Crystal record: SrLuAgSe3 (C2/m)

This crystal was derived from SrYAgSe3 (C2/m) by replacing Y by Lu.

Structure relaxed by r2SCAN in a DFT program. Also run on that structure: the hybrid HSE06. Relaxed separately: PBEsol and the machine-learned potential PET-MAD-S 1.6.

Computing times, on virtual CPUs of a shared Intel Xeon server
Method | k-points | One run
r2SCAN | 6×3×6 | 3 min on 2 CPUs
PBEsol | 6×3×6 | 3.5 min on 2 CPUs
r2SCAN+SOC | 6×3×6 | 6.3 min on 6 CPUs
HSE06 | 4×2×4 | 4.1 min on 2 CPUs
DSH | 4×2×4 | 4.9 min on 2 CPUs
PET-MAD-S 1.6 | n/a | under 1 s on 1 CPU
One run is the wall time to compute the 12-atom cell from scratch, at fixed geometry with those k-points, plus any analysis of its bands, orbitals and charges, which differs between methods. One run of DSH leaves out the run for its permittivity.

The crystal is monoclinic (C2/m). Its primitive cell in POSCAR format:
SrLuAgSe3
1.0
0 4.0817 0
-1.9419 0 8.4027
8.9522 -2.0408 -0.0125
Se Sr Lu Ag
6 2 2 2
Direct
0 0 0
0.5 0.5 0
0.1728 0.3638 0.3456
0.8272 0.6362 0.6544
0.1823 0.8178 0.3645
0.8177 0.1822 0.6355
0.3674 0.9289 0.7348
0.6326 0.0711 0.2652
0.3348 0.4144 0.6696
0.6652 0.5856 0.3304
0.0261 0.7122 0.0522
0.9739 0.2878 0.9478

Sr has 7 Se at 3.09 to 3.26 Å; Lu has 6 Se at 2.82 to 2.88 Å; Ag has 4 Se at 2.63 to 2.74 Å.

Band gap (eV): r2SCAN gives 1.12, HSE06 gives 1.62, PBEsol gives 0.63
Formation energy (eV/atom): r2SCAN gives −1.702, PBEsol gives −1.464, PET-MAD-S 1.6 gives −1.704
Volume per atom (Å³): r2SCAN gives 25.58, PBEsol gives 24.56, PET-MAD-S 1.6 gives 25.59
Bulk modulus (GPa): PBEsol gives 57, PET-MAD-S 1.6 gives 54
Harmonic-mean electron mass (m_e): r2SCAN gives 0.398, PBEsol gives 0.362
Harmonic-mean hole mass (m_e): r2SCAN gives 0.39, PBEsol gives 0.28

In r2SCAN the gap is indirect; the valence edge is mainly Se p and Ag d; the conduction edge is mainly Lu d and Sr d.

At 0 K, r2SCAN finds a vibration that is very soft or unstable.